Relaxed structures: Ru3Ir

Biaxial strain was applied to Ru3Ir in the (0001) plane. Positive strain is tensile. The atoms and the rest of the lattice relaxed, so that the only stress is the imposed one.

Ru3Ir (P3m1), relaxed in PBEsol (VASP):
{"group": "P3m1", "cell": {"a": 2.7, "c": 25.665}, "sites": [["Ir", "1b", "1/3", "2/3", 0.2079], ["Ir", "1b", "1/3", "2/3", 0.3766], ["Ir", "1c", "2/3", "1/3", 0.9571], ["Ru", "1b", "1/3", "2/3", 0.0421], ["Ru", "1b", "1/3", "2/3", 0.543], ["Ru", "1b", "1/3", "2/3", 0.7081], ["Ru", "1b", "1/3", "2/3", 0.8721], ["Ru", "1c", "2/3", "1/3", 0.1231], ["Ru", "1c", "2/3", "1/3", 0.2923], ["Ru", "1c", "2/3", "1/3", 0.4614], ["Ru", "1c", "2/3", "1/3", 0.6256], ["Ru", "1c", "2/3", "1/3", 0.7906]]}

Ru3Ir (P3m1), -1.2% biaxial strain in the (0001) plane, relaxed in PBEsol (VASP):
{"group": "P3m1", "cell": {"a": 2.668, "c": 25.831}, "sites": [["Ir", "1b", "1/3", "2/3", 0.2079], ["Ir", "1b", "1/3", "2/3", 0.3766], ["Ir", "1c", "2/3", "1/3", 0.9571], ["Ru", "1b", "1/3", "2/3", 0.0421], ["Ru", "1b", "1/3", "2/3", 0.543], ["Ru", "1b", "1/3", "2/3", 0.7081], ["Ru", "1b", "1/3", "2/3", 0.872], ["Ru", "1c", "2/3", "1/3", 0.123], ["Ru", "1c", "2/3", "1/3", 0.2923], ["Ru", "1c", "2/3", "1/3", 0.4616], ["Ru", "1c", "2/3", "1/3", 0.6256], ["Ru", "1c", "2/3", "1/3", 0.7906]]}

Ru3Ir (P3m1), -1.2% biaxial strain in the (0001) plane, relaxed in r2SCAN (VASP):
{"group": "P3m1", "cell": {"a": 2.681, "c": 25.936}, "sites": [["Ir", "1b", "1/3", "2/3", 0.2079], ["Ir", "1b", "1/3", "2/3", 0.3767], ["Ir", "1c", "2/3", "1/3", 0.957], ["Ru", "1b", "1/3", "2/3", 0.0422], ["Ru", "1b", "1/3", "2/3", 0.5431], ["Ru", "1b", "1/3", "2/3", 0.7081], ["Ru", "1b", "1/3", "2/3", 0.8718], ["Ru", "1c", "2/3", "1/3", 0.1229], ["Ru", "1c", "2/3", "1/3", 0.2923], ["Ru", "1c", "2/3", "1/3", 0.4618], ["Ru", "1c", "2/3", "1/3", 0.6256], ["Ru", "1c", "2/3", "1/3", 0.7905]]}

Ru3Ir (P3m1), -2.4% biaxial strain in the (0001) plane, relaxed in PBEsol (VASP):
{"group": "P3m1", "cell": {"a": 2.635, "c": 26.003}, "sites": [["Ir", "1b", "1/3", "2/3", 0.208], ["Ir", "1b", "1/3", "2/3", 0.3766], ["Ir", "1c", "2/3", "1/3", 0.9571], ["Ru", "1b", "1/3", "2/3", 0.0422], ["Ru", "1b", "1/3", "2/3", 0.543], ["Ru", "1b", "1/3", "2/3", 0.7081], ["Ru", "1b", "1/3", "2/3", 0.872], ["Ru", "1c", "2/3", "1/3", 0.123], ["Ru", "1c", "2/3", "1/3", 0.2923], ["Ru", "1c", "2/3", "1/3", 0.4616], ["Ru", "1c", "2/3", "1/3", 0.6256], ["Ru", "1c", "2/3", "1/3", 0.7905]]}

Ru3Ir (P3m1), -2.4% biaxial strain in the (0001) plane, relaxed in r2SCAN (VASP):
{"group": "P3m1", "cell": {"a": 2.649, "c": 26.11}, "sites": [["Ir", "1b", "1/3", "2/3", 0.2079], ["Ir", "1b", "1/3", "2/3", 0.3767], ["Ir", "1c", "2/3", "1/3", 0.957], ["Ru", "1b", "1/3", "2/3", 0.0423], ["Ru", "1b", "1/3", "2/3", 0.5431], ["Ru", "1b", "1/3", "2/3", 0.7081], ["Ru", "1b", "1/3", "2/3", 0.8717], ["Ru", "1c", "2/3", "1/3", 0.1228], ["Ru", "1c", "2/3", "1/3", 0.2923], ["Ru", "1c", "2/3", "1/3", 0.4619], ["Ru", "1c", "2/3", "1/3", 0.6256], ["Ru", "1c", "2/3", "1/3", 0.7905]]}

Ru3Ir (P3m1), -3.6% biaxial strain in the (0001) plane, relaxed in PBEsol (VASP):
{"group": "P3m1", "cell": {"a": 2.603, "c": 26.184}, "sites": [["Ir", "1b", "1/3", "2/3", 0.208], ["Ir", "1b", "1/3", "2/3", 0.3766], ["Ir", "1c", "2/3", "1/3", 0.9571], ["Ru", "1b", "1/3", "2/3", 0.0423], ["Ru", "1b", "1/3", "2/3", 0.5431], ["Ru", "1b", "1/3", "2/3", 0.7081], ["Ru", "1b", "1/3", "2/3", 0.872], ["Ru", "1c", "2/3", "1/3", 0.123], ["Ru", "1c", "2/3", "1/3", 0.2923], ["Ru", "1c", "2/3", "1/3", 0.4616], ["Ru", "1c", "2/3", "1/3", 0.6255], ["Ru", "1c", "2/3", "1/3", 0.7905]]}

Ru3Ir (P3m1), -3.6% biaxial strain in the (0001) plane, relaxed in r2SCAN (VASP):
{"group": "P3m1", "cell": {"a": 2.616, "c": 26.294}, "sites": [["Ir", "1b", "1/3", "2/3", 0.2079], ["Ir", "1b", "1/3", "2/3", 0.3767], ["Ir", "1c", "2/3", "1/3", 0.957], ["Ru", "1b", "1/3", "2/3", 0.0424], ["Ru", "1b", "1/3", "2/3", 0.5431], ["Ru", "1b", "1/3", "2/3", 0.7081], ["Ru", "1b", "1/3", "2/3", 0.8718], ["Ru", "1c", "2/3", "1/3", 0.1228], ["Ru", "1c", "2/3", "1/3", 0.2923], ["Ru", "1c", "2/3", "1/3", 0.4619], ["Ru", "1c", "2/3", "1/3", 0.6256], ["Ru", "1c", "2/3", "1/3", 0.7905]]}

Ru3Ir (P3m1), -3.6% biaxial strain in the (0001) plane, other dimensions held, relaxed in PBEsol (VASP):
{"group": "P3m1", "cell": {"a": 2.603, "c": 25.665}, "sites": [["Ir", "1b", "1/3", "2/3", 0.2079], ["Ir", "1b", "1/3", "2/3", 0.3767], ["Ir", "1c", "2/3", "1/3", 0.957], ["Ru", "1b", "1/3", "2/3", 0.0421], ["Ru", "1b", "1/3", "2/3", 0.5431], ["Ru", "1b", "1/3", "2/3", 0.7081], ["Ru", "1b", "1/3", "2/3", 0.872], ["Ru", "1c", "2/3", "1/3", 0.1231], ["Ru", "1c", "2/3", "1/3", 0.2923], ["Ru", "1c", "2/3", "1/3", 0.4616], ["Ru", "1c", "2/3", "1/3", 0.6256], ["Ru", "1c", "2/3", "1/3", 0.7904]]}

Ru3Ir (P3m1), -3.6% biaxial strain in the (0001) plane, other dimensions held, relaxed in r2SCAN (VASP):
{"group": "P3m1", "cell": {"a": 2.616, "c": 25.762}, "sites": [["Ir", "1b", "1/3", "2/3", 0.2079], ["Ir", "1b", "1/3", "2/3", 0.3768], ["Ir", "1c", "2/3", "1/3", 0.957], ["Ru", "1b", "1/3", "2/3", 0.0422], ["Ru", "1b", "1/3", "2/3", 0.5432], ["Ru", "1b", "1/3", "2/3", 0.7081], ["Ru", "1b", "1/3", "2/3", 0.8718], ["Ru", "1c", "2/3", "1/3", 0.1229], ["Ru", "1c", "2/3", "1/3", 0.2923], ["Ru", "1c", "2/3", "1/3", 0.4618], ["Ru", "1c", "2/3", "1/3", 0.6256], ["Ru", "1c", "2/3", "1/3", 0.7904]]}
